HfTaTi2N4 (Pmmm)

HfTaTi2N4 was built from HfZrTi2N4 (Pmmm; itself made from TiN by substitution) by replacing Zr by Ta.

Method
The geometry is from r2SCAN (our DFT code, 500 eV cutoff) under symmetry constraints. Values from PBEsol (our DFT code) and the machine-learned potential PET-MAD-S 1.6 follow a separate relaxation.

Computing times, on virtual CPUs of a shared AMD EPYC server
Method | k-points | One run
r2SCAN (our DFT code) | 12×9×6 | 51 s on 1 CPU
r2SCAN (VASP) | 12×9×6 | not given
PBEsol (our DFT code) | 12×9×6 | 45 s on 1 CPU
MS1 (VASP) | 12×9×6 | not given
r2SCAN+D3(BJ)-ATM (our DFT code) | 12×9×6 | 68 s on 1 CPU
HSE06 (our DFT code) | 10×7×5 | 37 s on 4 CPUs
PET-MAD-S 1.6 | n/a | under 1 s on 1 CPU
PBEsol+DMFT (w2dynamics) | 12×8×6 | not given
One run is the wall time to compute the 8-atom cell from scratch, at fixed geometry with those k-points, plus any analysis of its bands, orbitals and charges, which differs between methods. DMFT's k-points and times are for primitive cells, which can have fewer atoms, and one run covers its bands and all the iterations of its loop.

The density of states is a broadened average over interpolated bands, and can be 20% or more from the value at the Fermi level itself.

Structure
data_HfTaTi2N4
_symmetry_space_group_name_H-M 'Pmmm'
_symmetry_Int_Tables_number 47
_cell_length_a 3.087
_cell_length_b 4.349
_cell_length_c 6.183
_cell_angle_alpha 90
_cell_angle_beta 90
_cell_angle_gamma 90
loop_
_atom_site_label
_atom_site_fract_x
_atom_site_fract_y
_atom_site_fract_z
N1 0 0.5 0
N2 0.5 0 0.2481
N3 0 0.5 0.5
Ti1 0.5 0.5 0.2429
Ta1 0 0 0
Hf1 0 0 0.5

Properties
Property | r2SCAN | PBEsol | PET-MAD-S 1.6
Formation energy (eV/atom) | −1.702 | −1.702 | −1.735
Volume per atom (Å³) | 10.38 | 10.20 | 10.42
Bulk modulus (GPa) | n/a | 305 | 252
Density of states at E_F (states/eV per atom) | 0.40 | 0.40 | n/a
Shear modulus (GPa) | n/a | 179 | 124
Debye temperature from elasticity (K) | n/a | 633 | 530
Highest phonon at Γ (cm⁻¹) | n/a | 628 | 595

It has no band gap in r2SCAN, and the states at the Fermi level are mainly Ti d. It has none in HSE06 either. Dynamical mean-field theory (PBEsol+DMFT in w2dynamics; U = 4.6 eV and J = 0.57 eV on Ti d; a static U of 6 eV on N p) describes the paramagnet at 600 K. Such results depend on U and J, and some true Mott insulators stay metals. The paramagnet is a Fermi liquid. It has a mass enhancement of 1.2 and no large unscreened d moment.

Stability
At 0 K, PBEsol finds an imaginary vibration in a supercell of 192 atoms, which may only come from too few k-points.